Relaxed structures: CuPtBiS3

Films of CuPtBiS3 with (001) faces were cut to different thicknesses. Each has the bulk's composition, and bare surfaces. The in-plane lattice was held at the bulk's, and all atoms relaxed.

CuPtBiS3 (P212121), relaxed in HSE06:
{"group": "P2_12_12_1", "cell": {"a": 4.998, "b": 7.739, "c": 12.755}, "sites": [["Bi", "4a", 0.0652, 0.1195, 0.1279], ["Cu", "4a", 0.0245, 0.1186, 0.4371], ["Pt", "4a", 0.0038, 0.6307, 0.7501], ["S", "4a", 0.2263, 0.1279, 0.9099], ["S", "4a", 0.2264, 0.6329, 0.9115], ["S", "4a", 0.2343, 0.3799, 0.706]]}

CuPtBiS3 (P212121), relaxed in PBEsol:
{"group": "P2_12_12_1", "cell": {"a": 4.89, "b": 7.699, "c": 12.487}, "sites": [["Bi", "4a", 0.1075, 0.1145, 0.1321], ["Cu", "4a", 0.0231, 0.1146, 0.4408], ["Pt", "4a", 0.0046, 0.6359, 0.749], ["S", "4a", 0.2376, 0.6399, 0.9124], ["S", "4a", 0.2405, 0.3842, 0.7031], ["S", "4a", 0.2449, 0.1313, 0.9114]]}

The (001) surface of CuPtBiS3 (P212121), 6.2 Å film, relaxed in HSE06:
12
Lattice="4.9961 0 0 0 7.7387 0 0 0 17.7656" pbc="T T F"
S 1.573 0.999 6.712
S 1.573 4.964 6.712
Cu 0.611 2.982 7.047
Bi 4.868 6.851 7.218
S 3.716 2.982 8.368
Pt 2.498 1.047 8.883
Pt 2.498 4.916 8.883
S 1.281 6.851 9.398
Bi 0.128 2.982 10.548
Cu 4.385 6.851 10.718
S 3.424 1.095 11.054
S 3.424 4.868 11.054

The (001) surface of CuPtBiS3 (P212121), 6.2 Å film, relaxed in PBEsol:
12
Lattice="4.8898 0 0 0 7.6991 0 0 0 17.7656" pbc="T T F"
S 1.425 0.965 6.757
S 1.425 4.968 6.757
Cu 0.649 2.966 7.077
Bi 4.487 6.816 7.405
S 3.649 2.966 8.295
Pt 2.445 1.042 8.883
Pt 2.445 4.891 8.883
S 1.241 6.816 9.47
Bi 0.403 2.966 10.36
Cu 4.241 6.816 10.689
S 3.465 1.119 11.008
S 3.465 4.814 11.008

The (001) surface of CuPtBiS3 (P212121), 6.2 Å film, relaxed in r2SCAN:
12
Lattice="4.9528 0 0 0 7.7526 0 0 0 17.7656" pbc="T T F"
S 1.482 1 6.727
S 1.482 4.974 6.727
Cu 0.619 2.987 7.056
Bi 4.673 6.863 7.305
S 3.698 2.987 8.33
Pt 2.476 1.049 8.883
Pt 2.476 4.925 8.883
S 1.254 6.863 9.435
Bi 0.28 2.987 10.461
Cu 4.334 6.863 10.71
S 3.471 1.097 11.038
S 3.471 4.876 11.038

The (001) surface of CuPtBiS3 (P212121), 12.5 Å film, relaxed in HSE06:
24
Lattice="4.9961 0 0 0 7.7387 0 0 0 24.0098" pbc="T T F"
S 1.446 0.941 6.654
S 1.453 4.917 6.662
Cu 0.495 2.93 6.946
Bi 4.748 6.792 7.225
S 3.61 2.934 8.233
Pt 2.429 0.995 8.786
Pt 2.451 4.879 8.796
S 1.24 6.803 9.343
Bi 0.244 2.949 10.403
S 3.539 0.988 10.85
S 3.541 4.889 10.883
Cu 4.779 6.818 11.2
Cu 2.281 4.79 12.81
S 1.043 6.719 13.127
S 1.041 2.881 13.16
Bi 2.742 0.921 13.607
S 3.739 4.805 14.666
Pt 4.928 2.875 15.223
Pt 4.949 6.729 15.214
S 1.112 0.935 15.777
Bi 2.25 4.816 16.785
Cu 2.993 0.939 17.064
S 3.951 6.691 17.347
S 3.944 2.928 17.356

The (001) surface of CuPtBiS3 (P212121), 12.5 Å film, relaxed in PBEsol:
24
Lattice="4.8898 0 0 0 7.6991 0 0 0 24.0098" pbc="T T F"
S 1.332 0.956 6.762
S 1.33 4.943 6.755
Cu 0.531 2.949 7.062
Bi 4.403 6.789 7.421
S 3.553 2.953 8.263
Pt 2.374 1.019 8.867
Pt 2.402 4.902 8.857
S 1.181 6.802 9.449
Bi 0.449 2.97 10.376
S 3.558 1.008 10.887
S 3.534 4.92 10.913
Cu 4.692 6.82 11.278
Cu 2.247 4.729 12.732
S 1.113 2.841 13.123
S 1.089 6.629 13.097
Bi 2.894 0.88 13.634
S 3.626 4.747 14.561
Pt 4.819 2.83 15.142
Pt 4.847 6.647 15.153
S 1.108 0.896 15.747
Bi 1.958 4.759 16.589
Cu 2.976 0.9 16.948
S 3.777 2.893 17.248
S 3.774 6.605 17.255

The (001) surface of CuPtBiS3 (P212121), 12.5 Å film, relaxed in r2SCAN:
24
Lattice="4.9528 0 0 0 7.7526 0 0 0 24.0098" pbc="T T F"
S 1.371 0.965 6.697
S 1.376 4.94 6.696
Cu 0.505 2.953 6.992
Bi 4.569 6.817 7.319
S 3.595 2.955 8.236
Pt 2.407 1.011 8.822
Pt 2.434 4.909 8.822
S 1.209 6.83 9.397
Bi 0.366 2.967 10.383
S 3.576 0.985 10.868
S 3.555 4.929 10.905
Cu 4.754 6.838 11.239
Cu 2.277 4.791 12.771
S 1.099 2.891 13.141
S 1.079 6.7 13.104
Bi 2.843 0.909 13.627
S 3.686 4.799 14.613
Pt 4.883 2.865 15.187
Pt 4.91 6.72 15.188
S 1.119 0.921 15.774
Bi 2.092 4.812 16.691
Cu 2.982 0.923 17.018
S 3.848 2.911 17.312
S 3.853 6.689 17.314

The (001) surface of CuPtBiS3 (P212121), 18.7 Å film, relaxed in HSE06:
36
Lattice="4.9961 0 0 0 7.7387 0 0 0 30.254" pbc="T T F"
S 1.528 0.958 6.591
S 1.53 4.935 6.59
Cu 0.576 2.947 6.876
Bi 4.828 6.809 7.159
S 3.692 2.951 8.164
Pt 2.51 1.013 8.723
Pt 2.532 4.897 8.722
S 1.323 6.82 9.276
Bi 0.322 2.965 10.334
S 3.619 1.009 10.79
S 3.621 4.908 10.806
Cu 4.859 6.836 11.13
Cu 2.376 4.805 12.741
S 1.127 2.902 13.098
S 1.133 6.731 13.055
Bi 2.826 0.944 13.566
S 3.824 4.817 14.567
Pt 4.978 2.879 15.138
Pt 0.018 6.748 15.116
S 1.172 0.948 15.687
Bi 2.171 4.813 16.688
S 3.863 2.862 17.199
S 3.869 6.771 17.156
Cu 2.621 0.935 17.513
Cu 0.137 2.967 19.124
S 1.376 1.039 19.448
S 1.377 4.878 19.464
Bi 4.675 6.834 19.92
S 3.674 2.951 20.978
Pt 2.464 1.028 21.532
Pt 2.486 4.882 21.531
S 1.305 6.82 22.09
Bi 0.168 2.94 23.095
Cu 4.42 6.816 23.378
S 3.466 1.066 23.664
S 3.468 4.827 23.663

The (001) surface of CuPtBiS3 (P212121), 18.7 Å film, relaxed in PBEsol:
36
Lattice="4.8898 0 0 0 7.6991 0 0 0 30.254" pbc="T T F"
S 1.394 4.95 6.75
S 1.401 0.962 6.767
Cu 0.6 2.955 7.058
Bi 4.47 6.795 7.422
S 3.62 2.958 8.26
Pt 2.444 1.026 8.872
Pt 2.47 4.906 8.852
S 1.251 6.807 9.449
Bi 0.516 2.976 10.37
S 3.631 1.015 10.891
S 3.599 4.924 10.906
Cu 4.76 6.821 11.275
Cu 2.33 4.736 12.743
S 1.189 2.85 13.118
S 1.166 6.631 13.09
Bi 2.97 0.893 13.65
S 3.712 4.749 14.545
Pt 4.867 2.813 15.122
Pt 0.023 6.663 15.132
S 1.178 0.9 15.709
Bi 1.92 4.742 16.604
S 3.701 6.699 17.136
S 3.724 2.781 17.164
Cu 2.56 0.886 17.511
Cu 0.13 2.971 18.979
S 1.291 1.074 19.348
S 1.258 4.865 19.363
Bi 4.373 6.825 19.884
S 3.639 2.957 20.805
Pt 2.42 1.057 21.402
Pt 2.446 4.875 21.382
S 1.27 6.808 21.995
Bi 0.42 2.946 22.832
Cu 4.29 6.805 23.196
S 3.496 1.1 23.504
S 3.488 4.812 23.487

The (001) surface of CuPtBiS3 (P212121), 18.7 Å film, relaxed in r2SCAN:
36
Lattice="4.9528 0 0 0 7.7526 0 0 0 30.254" pbc="T T F"
S 1.447 0.974 6.664
S 1.446 4.95 6.652
Cu 0.579 2.963 6.95
Bi 4.641 6.827 7.282
S 3.669 2.965 8.195
Pt 2.481 1.022 8.789
Pt 2.508 4.92 8.778
S 1.285 6.84 9.359
Bi 0.438 2.976 10.34
S 3.652 0.999 10.837
S 3.627 4.939 10.858
Cu 4.828 6.846 11.197
Cu 2.363 4.805 12.737
S 1.178 2.908 13.102
S 1.162 6.711 13.059
Bi 2.922 0.933 13.614
S 3.772 4.811 14.548
Pt 4.93 2.864 15.131
Pt 0.023 6.74 15.123
S 1.18 0.934 15.706
Bi 2.031 4.809 16.64
S 3.791 2.835 17.195
S 3.774 6.784 17.152
Cu 2.59 0.928 17.517
Cu 0.125 2.97 19.057
S 1.326 1.063 19.396
S 1.301 4.875 19.417
Bi 4.515 6.852 19.914
S 3.668 2.963 20.895
Pt 2.444 1.044 21.476
Pt 2.472 4.898 21.465
S 1.284 6.841 22.059
Bi 0.312 2.95 22.972
Cu 4.374 6.839 23.304
S 3.507 1.074 23.602
S 3.506 4.851 23.59
